Relaxed structures: SmTiGe

Films of SmTiGe with (100) faces were cut to different thicknesses. Each has the bulk's composition, and bare surfaces. The in-plane lattice was held at the bulk's, and all atoms relaxed.

SmTiGe (I4/mmm), spin-polarized, relaxed in PBEsol:
{"group": "I4/mmm", "cell": {"a": 4.015, "c": 15.92}, "sites": [["Ge", "4e", 0, 0, 0.3858], ["Sm", "4e", 0, 0, 0.1782], ["Ti", "4c", 0, 0.5, 0]]}

The (100) surface of SmTiGe (I4/mmm), 4.0 Å film, spin-polarized, relaxed in PBEsol:
12
Lattice="15.9209 0 0 0 4.0147 0 0 0 15.0075" pbc="T T F"
Sm 5.012 2.007 6.23
Sm 10.909 2.007 6.23
Ti 7.96 0 6.434
Ti 0 0 6.789
Ge 1.879 2.007 6.898
Ge 14.042 2.007 6.898
Ge 6.081 0 8.11
Ge 9.839 0 8.11
Ti 7.96 2.007 8.219
Ti 0 2.007 8.573
Sm 2.948 0 8.777
Sm 12.973 0 8.777

The (100) surface of SmTiGe (I4/mmm), 6.0 Å film, spin-polarized, relaxed in PBEsol:
18
Lattice="15.9209 0 0 0 4.0147 0 0 0 17.0151" pbc="T T F"
Ti 0 0 6.402
Sm 5.17 2.007 6.38
Sm 10.751 2.007 6.38
Ge 1.765 2.007 6.541
Ge 14.156 2.007 6.541
Ti 7.96 0 6.768
Sm 2.844 0 8.508
Ge 6.027 0 8.508
Ge 9.893 0 8.508
Sm 13.077 0 8.508
Ti 0 2.007 8.508
Ti 7.96 2.007 8.508
Ti 7.96 0 10.247
Ge 1.765 2.007 10.474
Ge 14.156 2.007 10.474
Ti 0 0 10.613
Sm 5.17 2.007 10.635
Sm 10.751 2.007 10.635
